Relaxed structures: BaLa2O4

In BaLa2O4, every Ba atom was replaced by Ca or Pb. Each began in the structure of BaLa2O4, and the atoms and the lattice relaxed within its symmetry.

BaLa2O4 (Fd-3m), relaxed in HSE06 (VASP):
{"group": "Fd-3m", "origin": 2, "cell": {"a": 10.459}, "sites": [["Ba", "8a", 0.125, 0.125, 0.125], ["La", "16d", 0, 0, 0.5], ["O", "32e", 0.0178, 0.0178, 0.7322]]}

PbLa2O4 (Fd-3m), relaxed in PBEsol (VASP):
{"group": "Fd-3m", "origin": 2, "cell": {"a": 10.262}, "sites": [["La", "16d", 0, 0, 0.5], ["O", "32e", 0.0151, 0.0151, 0.7349], ["Pb", "8a", 0.125, 0.125, 0.125]]}

PbLa2O4 (Fd-3m), relaxed in r2SCAN (VASP):
{"group": "Fd-3m", "origin": 2, "cell": {"a": 10.334}, "sites": [["La", "16d", 0, 0, 0.5], ["O", "32e", 0.0149, 0.0149, 0.7351], ["Pb", "8a", 0.125, 0.125, 0.125]]}

PbLa2O4 (Fd-3m), held on the lattice of BaLa2O4, relaxed in HSE06 (VASP):
{"group": "Fd-3m", "origin": 2, "cell": {"a": 10.458}, "sites": [["La", "16d", 0, 0, 0.5], ["O", "32e", 0.0159, 0.0159, 0.7341], ["Pb", "8a", 0.125, 0.125, 0.125]]}

PbLa2O4 (Fd-3m), held on the lattice of BaLa2O4, relaxed in PBEsol (VASP):
{"group": "Fd-3m", "origin": 2, "cell": {"a": 10.394}, "sites": [["La", "16d", 0, 0, 0.5], ["O", "32e", 0.016, 0.016, 0.734], ["Pb", "8a", 0.125, 0.125, 0.125]]}

PbLa2O4 (Fd-3m), held on the lattice of BaLa2O4, relaxed in r2SCAN (VASP):
{"group": "Fd-3m", "origin": 2, "cell": {"a": 10.483}, "sites": [["La", "16d", 0, 0, 0.5], ["O", "32e", 0.0159, 0.0159, 0.7341], ["Pb", "8a", 0.125, 0.125, 0.125]]}
